Cubic Ba4SeS3 from first principles

Ba4SeS3 was modelled from BaS (Fm-3m) by replacing 25% of the S by Se in an ordered pattern.

Structure relaxed by PBE in the program VASP. Relaxed separately: the machine-learned potential PET-OMat-S and PBEsol+D3 (GPAW).

Computing times, on virtual CPUs of a shared server
Method | k-points | One run
PBE (VASP) | 4×4×4 | not given
PBEsol+D3 (GPAW) | 4×4×4 | 4.8 min on 2 CPUs
PET-OMat-S | n/a | 2.8 s on 1 CPU
One run is the wall time to compute the 8-atom cell from scratch, at fixed geometry with those k-points, plus any analysis of its bands, orbitals and charges, which differs between methods.

The formation energy's elemental references include the S8 molecule.

The crystal is cubic (Pm-3m). Its primitive cell in extended XYZ format, in Å:
8
Lattice="0 6.488 0 0 0 6.488 6.488 0 0" pbc="T T T"
Se 3.244 3.244 3.244
S 0 3.244 0
S 0 0 3.244
S 3.244 0 0
Ba 0 0 0
Ba 3.244 0 3.244
Ba 3.244 3.244 0
Ba 0 3.244 3.244

Band gap (eV): PBE gives 2.17, PBEsol+D3 gives 1.87
Formation energy (eV/atom): PBE gives −2.102, PET-OMat-S gives −2.069, PBEsol+D3 gives −2.147
Volume per atom (Å³): PBE gives 34.14, PET-OMat-S gives 34.60, PBEsol+D3 gives 32.26
Mean static permittivity: PBE gives 15.9
Bulk modulus (GPa): PBE gives 40, PET-OMat-S gives 40, PBEsol+D3 gives 46
Harmonic-mean electron mass (m_e): PBE gives 0.442, PBEsol+D3 gives 0.394

In PBE the gap is direct in this ordered cell; the valence edge is mainly S p and Se p; the conduction edge is mainly Ba d. PBE in the program GPAW has no result, as it didn't converge within the allowed steps. The hybrid HSE06@PBE in the program GPAW has no result, as it didn't converge within the allowed steps.

At 0 K, PBE finds no imaginary vibration at the zone centre. Its PBE energy of mixing from BaS and BaSe in the Fm-3m structure is +10 meV/atom.